Mg3NP (Pnma)

The starting structure is that of Ca3NAs (Pnma), with Ca replaced by Mg and As replaced by P.

Method
VASP relaxed the cell in PBE, with PBE PAW potentials (N, Mg, P), a 520 eV cutoff, Gaussian smearing of 0.02 eV. A copy was also relaxed with the machine-learned potential PET-OMAD-S.

The formation energy's elemental references include orthorhombic P.

Structure
The crystal is orthorhombic, Pnma (No. 62), with a = 5.923 Å, b = 8.366 Å, c = 5.930 Å. Its sites are N 4b (0, 0, 1/2); Mg 4c (0.487, 1/4, 0.060), 8d (0.218, 0.531, 0.218); P 4c (0.022, 1/4, 0.997).

Stability
At 0 K, PBE finds no imaginary vibration at the zone centre, though PET-OMAD-S finds a vibration that is very soft or unstable.

Properties
Property | PBE | PET-OMAD-S
Band gap (eV) | 1.61 | n/a
Formation energy (eV/atom) | −0.757 | −0.804
Volume per atom (Å³) | 14.69 | 14.42
Mean static permittivity | 27.8 | n/a
Bulk modulus (GPa) | 89 | 92
Harmonic-mean electron mass (m_e) | 0.278 | n/a
Harmonic-mean hole mass (m_e) | 0.29 | n/a
Mean electronic permittivity | 8.87 | n/a
Shear modulus (GPa) | 68 | 67
Highest TO phonon at Γ (cm⁻¹) | 571 | 575

In PBE the gap is direct; the valence edge is mainly P p and N p.

Computing times, on virtual CPUs of a shared server
Method | k-points | One run
PBE (VASP) | 4×3×4 | 3.8 min on 1 CPU
PET-OMAD-S | n/a | under 1 s on 1 CPU
One run is the wall time to compute the 20-atom cell from scratch, at fixed geometry with those k-points, plus any analysis of its bands, orbitals and charges, which differs between methods.